Computed properties of AgInBi2 (Immm)

AgInBi2 was derived from AgInSn2 (C2/m; itself made from In by substitution) by replacing Sn by Bi.

Method
The geometry is from PBE (VASP, 450 eV cutoff) under symmetry constraints. Values from the machine-learned potential PET-OMAD-S follow a separate relaxation.

Computing times, on virtual CPUs of a shared server
Method | k-points | One run
PBE (VASP) | 12×12×7 | 3.5 min on 2 CPUs
PET-OMAD-S | n/a | under 1 s on 1 CPU
One run is the wall time to compute the 4-atom cell from scratch, at fixed geometry with those k-points, plus any analysis of its bands, orbitals and charges, which differs between methods.

The cell's proportions changed by 43% as it relaxed. A machine-learned potential finds that this structure, once disturbed, distorts and gains at least 16 meV per atom. The density of states is a broadened average over interpolated bands, and can be 20% or more from the value at the Fermi level itself. The Fermi velocity is from interpolated bands, which at times puts it 10 to 20% too low.

Structure
data_AgInBi2
_symmetry_space_group_name_H-M 'Immm'
_symmetry_Int_Tables_number 71
_cell_length_a 3.622
_cell_length_b 4.602
_cell_length_c 13.74
_cell_angle_alpha 90
_cell_angle_beta 90
_cell_angle_gamma 90
loop_
_atom_site_label
_atom_site_fract_x
_atom_site_fract_y
_atom_site_fract_z
Ag1 0.5 0 0
In1 0 0.5 0
Bi1 0 0 0.1837

Properties
Property | Method and value
Formation energy (eV/atom) | PBE gives 0.102, PET-OMAD-S gives 0.072
Volume per atom (Å³) | PBE gives 28.63, PET-OMAD-S gives 26.87
Bulk modulus (GPa) | PET-OMAD-S gives 56
Density of states at E_F (states/eV per atom) | PBE gives 0.48
Mean Fermi velocity (10⁵ m/s) | PBE gives 8.1

It has no band gap in PBE. r2SCAN in the program VASP has no result, as it relaxes the crystal to another structure.

Stability
At 0 K, PET-OMAD-S finds it unstable, with imaginary vibration in a supercell of 32 atoms (down to 41i cm⁻¹). In PBE it is unstable against its elements.